Relaxed structures: InAsSSe3

In InAsSSe3, every In atom was replaced by Sc, Ga or Lu. Each began in the structure of InAsSSe3, and the atoms and the lattice relaxed within its symmetry.

InAsSSe3 (P1), relaxed in AM05 (VASP):
6
Lattice="5.9083 -0.0125 0.0254 -0.0148 6.0026 -0.0673 -2.8171 -3.0388 4.9013" pbc="T T T"
Se 1.861 4.507 0.985
S 4.315 1.415 1.324
As 3.052 0.013 2.431
Se -1.362 -1.28 3.661
Se 1.483 1.181 3.739
In 3.055 2.943 4.854

InAsSSe3 (P1), relaxed in r2SCAN (VASP):
6
Lattice="5.9516 0.011 -0.0142 0.0094 6.0308 -0.0126 -2.8842 -3.0184 4.8717" pbc="T T T"
Se 1.833 4.538 1.127
S 4.29 1.418 1.236
As 3.069 0.034 2.397
Se 1.539 1.273 3.646
Se -1.388 -1.252 3.672
In 3.069 3.02 4.841

InAsSSe3 (P1), relaxed in TM (VASP):
6
Lattice="5.8671 0.0228 -0.0298 0.0215 5.912 -0.0023 -2.8629 -2.9563 4.7594" pbc="T T T"
Se 1.83 4.383 1.094
S 4.208 1.482 1.176
As 3.02 0.051 2.33
Se -1.307 -1.223 3.598
Se 1.442 1.236 3.579
In 3.013 2.978 4.724

InAsSSe3 (P1), relaxed in r2SCAN0 (VASP):
6
Lattice="5.9328 0.0096 -0.0186 0.008 6.0083 -0.0028 -2.8782 -2.9982 4.8487" pbc="T T T"
S 4.273 1.39 1.224
Se 1.809 4.542 1.159
As 3.058 0.033 2.385
Se -1.403 -1.243 3.649
Se 1.563 1.285 3.611
In 3.059 3.017 4.826

InAsSSe3 (P1), relaxed in HSE06 (VASP):
6
Lattice="6.0091 -0.0002 -0.0094 -0.0021 6.1073 -0.015 -2.9021 -3.0536 4.8692" pbc="T T T"
Se 1.829 4.636 1.135
S 4.342 1.377 1.246
As 3.099 0.021 2.401
Se 1.599 1.297 3.629
Se -1.44 -1.267 3.667
In 3.101 3.049 4.842

InAsSSe3 (P1), relaxed in optB88-vdW (CP2K):
6
Lattice="5.8174 0.0301 0.0092 0.0286 5.8524 -0.0412 -2.8091 -2.9603 5.0474" pbc="T T T"
Se 1.88 4.291 1.05
S 4.216 1.519 1.313
As 3 0.056 2.488
Se -1.247 -1.242 3.789
Se 1.371 1.18 3.874
In 2.983 -2.928 5.054

ScAsSSe3 (P1), unstable to distortion according to a learned potential, relaxed in AM05 (VASP):
6
Lattice="6.5199 -0.6216 -0.0111 -0.6548 6.253 0.0222 -2.8027 -2.7695 3.8835" pbc="T T T"
Se 1.35 4.706 0.44
S 4.688 0.88 0.558
Sc 0.072 0.044 1.102
As 3.347 -0.276 1.815
Se -1.67 -1.175 2.889
Se 1.842 1.192 2.894

ScAsSSe3 (P1), unstable to distortion according to a learned potential, relaxed in r2SCAN (VASP):
6
Lattice="6.5177 -0.6259 -0.0077 -0.6539 6.3094 0.0431 -2.7992 -2.7809 3.951" pbc="T T T"
S 4.651 0.904 0.605
Se 1.344 4.7 0.571
Sc 0.09 0.08 1.085
As 3.343 -0.282 1.845
Se -1.641 -1.134 2.904
Se 1.845 1.188 2.912

ScAsSSe3 (P1), unstable to distortion according to a learned potential, relaxed in TM (VASP):
6
Lattice="6.431 -0.5449 -0.0529 -0.5912 6.0645 0.0244 -2.8153 -2.7144 3.9358" pbc="T T T"
Se 1.417 4.451 0.518
S 4.569 1.003 0.558
Sc 0.049 0.021 1.053
As 3.296 -0.222 1.819
Se -1.612 -1.198 2.898
Se 1.772 1.243 2.872

ScAsSSe3 (P1), unstable to distortion according to a learned potential, relaxed in r2SCAN0 (VASP):
6
Lattice="6.4895 -0.6224 -0.0068 -0.6453 6.3399 0.055 -2.7887 -2.7897 3.9358" pbc="T T T"
S 4.623 0.894 0.607
Se 1.338 4.739 0.601
Sc 0.097 0.096 1.091
As 3.327 -0.285 1.833
Se -1.645 -1.099 2.887
Se 1.86 1.168 2.895

ScAsSSe3 (P1), unstable to distortion according to a learned potential, relaxed in optB88-vdW (CP2K):
6
Lattice="6.4828 -0.5751 -0.0225 -0.6244 6.057 0.0342 -2.8052 -2.6881 4.011" pbc="T T T"
Se 1.388 4.425 0.545
S 4.653 1.001 0.628
Sc 0.058 0.037 1.064
As 3.329 -0.232 1.898
Se -1.574 -1.235 2.942
Se 1.732 1.269 2.934

GaAsSSe3 (P1), relaxed in PBEsol (our DFT code):
6
Lattice="5.5311 -0.0035 0.0222 -0.0056 5.6069 -0.0301 -2.6443 -2.8133 4.8815" pbc="T T T"
Ga 5.487 -0.003 0.023
Se 1.631 4.181 1.019
S 4.167 1.394 1.263
As 2.87 0.052 2.43
Se -1.225 -1.33 3.658
Se 1.335 1.233 3.789

GaAsSSe3 (P1), relaxed in AM05 (VASP):
6
Lattice="5.792 -0.0174 0.0166 -0.0196 5.9081 -0.0293 -2.7641 -2.9591 4.7523" pbc="T T T"
Ga 5.763 -0.015 0.021
Se 1.64 4.509 1.024
S 4.355 1.329 1.227
As 3.006 0.019 2.365
Se -1.38 -1.396 3.569
Se 1.535 1.339 3.635

GaAsSSe3 (P1), relaxed in TM (VASP):
6
Lattice="5.6612 0.0008 -0.0114 -0.0013 5.7055 -0.0106 -2.7374 -2.8477 4.7533" pbc="T T T"
Ga 0.007 0.014 0.024
Se 1.584 4.253 1.098
S 4.195 1.37 1.152
As 2.92 0.03 2.342
Se -1.279 -1.328 3.581
Se 1.445 1.338 3.595

GaAsSSe3 (P1), relaxed in r2SCAN0 (VASP):
6
Lattice="5.7829 -0.0042 -0.0096 -0.0065 5.8712 -0.0049 -2.7914 -2.9225 4.7145" pbc="T T T"
Ga 5.773 0.002 -0.001
Se 1.607 4.487 1.114
S 4.297 1.305 1.164
As 2.991 0.022 2.327
Se 1.577 1.381 3.542
Se -1.399 -1.354 3.557

GaAsSSe3 (P1), relaxed in HSE06 (VASP):
6
Lattice="5.8694 -0.0096 -0.0016 -0.012 5.9766 -0.0096 -2.8226 -2.9773 4.7267" pbc="T T T"
Ga 5.859 -0.004 0.006
Se 1.631 4.591 1.102
S 4.369 1.297 1.18
As 3.038 0.016 2.34
Se -1.438 -1.379 3.567
Se 1.623 1.4 3.558

GaAsSSe3 (P1), relaxed in optB88-vdW (CP2K):
6
Lattice="5.559 0.005 0.0392 0.0029 5.6133 -0.0175 -2.6479 -2.8086 5.0545" pbc="T T T"
Ga 5.499 0.004 0.053
Se 1.66 4.163 1.07
S 4.216 1.439 1.331
As 2.894 0.076 2.528
Se -1.204 -1.353 3.768
Se 1.315 1.256 3.956

LuAsSSe3 (P1), unstable to distortion according to a learned potential, relaxed in AM05 (VASP):
6
Lattice="6.9665 -0.1062 -0.1888 -0.2026 5.8153 0.1041 -3.365 -2.79 3.5481" pbc="T T T"
S 4.866 1.213 0.129
Se 1.973 4.557 0.206
Lu -0.006 -0.023 1.481
As 3.584 0.06 1.528
Se 2.12 1.651 2.538
Se -2.061 -1.688 2.671

GaAsSSe3 (P1), held on the lattice of InAsSSe3, relaxed in PBEsol (our DFT code):
6
Lattice="5.7446 0.016 -0.0051 0.0144 5.7906 -0.0494 -2.779 -2.9304 4.9167" pbc="T T T"
Ga 5.707 0.012 0.004
Se 1.692 4.388 0.998
S 4.327 1.346 1.274
As 2.967 0.034 2.416
Se -1.392 -1.382 3.716
Se 1.477 1.321 3.715

GaAsSSe3 (P1), held on the lattice of InAsSSe3, relaxed in AM05 (VASP):
6
Lattice="5.9051 -0.0138 0.0299 -0.0161 6.004 -0.0679 -2.8113 -3.0395 4.9005" pbc="T T T"
Ga 5.878 -0.007 0.039
Se 1.677 4.64 1.01
S 4.459 1.282 1.31
As 3.067 -0.004 2.436
Se -1.479 -1.453 3.661
Se 1.634 1.355 3.718

GaAsSSe3 (P1), held on the lattice of InAsSSe3, relaxed in r2SCAN (VASP):
6
Lattice="5.9504 0.0118 -0.0143 0.0102 6.0289 -0.0127 -2.8841 -3.0179 4.873" pbc="T T T"
Ga 5.938 0.016 -0.007
Se 1.665 4.666 1.13
S 4.438 1.287 1.217
As 3.077 0.026 2.397
Se 1.677 1.438 3.643
Se -1.512 -1.415 3.683

GaAsSSe3 (P1), held on the lattice of InAsSSe3, relaxed in r2SCAN0 (VASP):
6
Lattice="5.9283 0.0114 -0.0185 0.0098 6.0089 -0.0023 -2.8768 -2.999 4.8497" pbc="T T T"
Ga 5.916 0.015 -0.01
S 4.41 1.267 1.206
Se 1.658 4.668 1.152
As 3.064 0.027 2.385
Se 1.693 1.437 3.615
Se -1.522 -1.396 3.664

GaAsSSe3 (P1), held on the lattice of InAsSSe3, relaxed in HSE06 (VASP):
6
Lattice="6.0038 0.0022 -0.009 0.0004 6.1018 -0.0148 -2.9004 -3.0518 4.8722" pbc="T T T"
Ga 5.993 0.007 0.001
Se 1.673 4.758 1.135
S 4.476 1.255 1.226
As 3.105 0.016 2.403
Se 1.733 1.449 3.636
Se -1.556 -1.423 3.677

GaAsSSe3 (P1), held on the lattice of InAsSSe3, relaxed in optB88-vdW (CP2K):
6
Lattice="5.8142 0.0297 0.0122 0.028 5.8539 -0.0411 -2.8046 -2.9607 5.0478" pbc="T T T"
Ga 5.772 0.028 0.033
Se 1.723 4.419 1.052
S 4.381 1.397 1.31
As 3.014 0.049 2.492
Se -1.376 -1.411 3.806
Se 1.494 1.355 3.842
